Relaxed structures: CoAl3

One point defect at a time was put into CoAl3: Co vacancy; Al-on-Co antisite; B interstitial. The perfect cell has 24 atoms. Its lattice was held, and the atoms relaxed.

A neutral Co vacancy in CoAl3 (Cmcm), 24-atom cell, relaxed in r2SCAN:
{"group": "Amm2", "cell": {"a": 8.06, "b": 8.688, "c": 9.286}, "sites": [["Al", "2a", 0, 0, 0.2799], ["Al", "2b", 0.5, 0, 0.3777], ["Al", "4c", 0.2073, 0, 0.9685], ["Al", "4c", 0.302, 0, 0.6998], ["Al", "4d", 0, 0.1645, 0.7818], ["Al", "4e", 0.5, 0.172, 0.8823], ["Al", "8f", 0.1975, 0.1609, 0.4745], ["Al", "8f", 0.2881, 0.169, 0.1951], ["Co", "2b", 0.5, 0, 0.0935], ["Co", "4d", 0, 0.1629, 0.0731], ["Co", "4e", 0.5, 0.1676, 0.5927]]}

A neutral Co vacancy in CoAl3 (Cmcm), 24-atom cell, relaxed in PBEsol:
{"group": "Amm2", "cell": {"a": 8.03, "b": 8.828, "c": 9.239}, "sites": [["Al", "2a", 0, 0, 0.2774], ["Al", "2b", 0.5, 0, 0.3788], ["Al", "4c", 0.2066, 0, 0.969], ["Al", "4c", 0.3032, 0, 0.7], ["Al", "4d", 0, 0.1645, 0.7802], ["Al", "4e", 0.5, 0.1727, 0.8839], ["Al", "8f", 0.1958, 0.1594, 0.4753], ["Al", "8f", 0.2893, 0.169, 0.1943], ["Co", "2b", 0.5, 0, 0.0941], ["Co", "4d", 0, 0.1633, 0.0717], ["Co", "4e", 0.5, 0.1668, 0.5937]]}

A neutral Al-on-Co antisite in CoAl3 (Cmcm), 24-atom cell, relaxed in r2SCAN:
{"group": "Amm2", "cell": {"a": 8.06, "b": 8.688, "c": 9.286}, "sites": [["Al", "2a", 0, 0, 0.2589], ["Al", "2a", 0, 0, 0.5782], ["Al", "2b", 0.5, 0, 0.3682], ["Al", "4c", 0.1914, 0, 0.9785], ["Al", "4c", 0.2981, 0, 0.7053], ["Al", "4d", 0, 0.1823, 0.8086], ["Al", "4e", 0.5, 0.1678, 0.8809], ["Al", "8f", 0.2295, 0.1628, 0.4646], ["Al", "8f", 0.292, 0.1736, 0.1919], ["Co", "2b", 0.5, 0, 0.091], ["Co", "4d", 0, 0.2, 0.0743], ["Co", "4e", 0.5, 0.1619, 0.5909]]}

A neutral Al-on-Co antisite in CoAl3 (Cmcm), 24-atom cell, relaxed in PBEsol:
{"group": "Amm2", "cell": {"a": 8.03, "b": 8.828, "c": 9.239}, "sites": [["Al", "2a", 0, 0, 0.2531], ["Al", "2a", 0, 0, 0.5804], ["Al", "2b", 0.5, 0, 0.3679], ["Al", "4c", 0.1879, 0, 0.9796], ["Al", "4c", 0.2999, 0, 0.7073], ["Al", "4d", 0, 0.1856, 0.8087], ["Al", "4e", 0.5, 0.1682, 0.8842], ["Al", "8f", 0.2293, 0.1602, 0.4643], ["Al", "8f", 0.2936, 0.1744, 0.1901], ["Co", "2b", 0.5, 0, 0.092], ["Co", "4d", 0, 0.2026, 0.0728], ["Co", "4e", 0.5, 0.1597, 0.5918]]}

A neutral B interstitial in CoAl3 (Cmcm), 24-atom cell, relaxed in r2SCAN:
25
Lattice="4.3438 4.6429 0 -4.3438 4.6429 0 0 0 8.0604" pbc="T T T"
Al -1.273 1.455 0.214
Al -0.291 6.098 0.214
Al -2.954 5.94 0.333
B 1.39 5 0.394
Co 1.39 6.726 1.9
Co -0.069 2.204 2.043
Al -1.534 4.172 2.019
Co -1.495 6.847 2.043
Al -0.03 8.815 2.019
Al 1.39 4.087 2.204
Al -2.954 5.935 3.696
Al -0.064 5.944 3.699
Al 2.844 5.944 3.699
Al -2.954 3.377 4.359
Al -0.039 3.405 4.385
Al 2.819 3.405 4.385
Al -0.052 0.47 5.981
Co 1.39 2.429 6.041
Co -1.448 2.525 6.036
Al -1.511 5.113 5.981
Co -0.116 7.167 6.036
Al 1.39 5.257 6.151
Al -2.954 3.406 7.699
Al 0.032 3.498 7.765
Al 2.748 3.498 7.765

A neutral B interstitial in CoAl3 (Cmcm), 24-atom cell, relaxed in PBEsol:
25
Lattice="4.4141 4.6197 0 -4.4141 4.6197 0 0 0 8.0302" pbc="T T T"
Al -1.278 1.451 0.23
Al -0.311 6.071 0.23
Al -3.002 5.902 0.329
B 1.413 5.017 0.397
Co 1.413 6.682 1.88
Co -0.051 2.187 2.037
Al -1.558 4.127 2.007
Co -1.539 6.806 2.037
Al -0.032 8.747 2.007
Al 1.413 4.067 2.2
Al -3.002 5.895 3.683
Al -0.07 5.926 3.67
Al 2.895 5.926 3.67
Al -3.002 3.346 4.373
Al -0.023 3.388 4.372
Al 2.849 3.388 4.372
Al -0.059 0.47 5.964
Co 1.413 2.405 6.016
Co -1.439 2.522 6.015
Al -1.53 5.09 5.964
Co -0.15 7.142 6.015
Al 1.413 5.275 6.121
Al -3.002 3.359 7.651
Al 0.056 3.482 7.729
Al 2.769 3.482 7.729
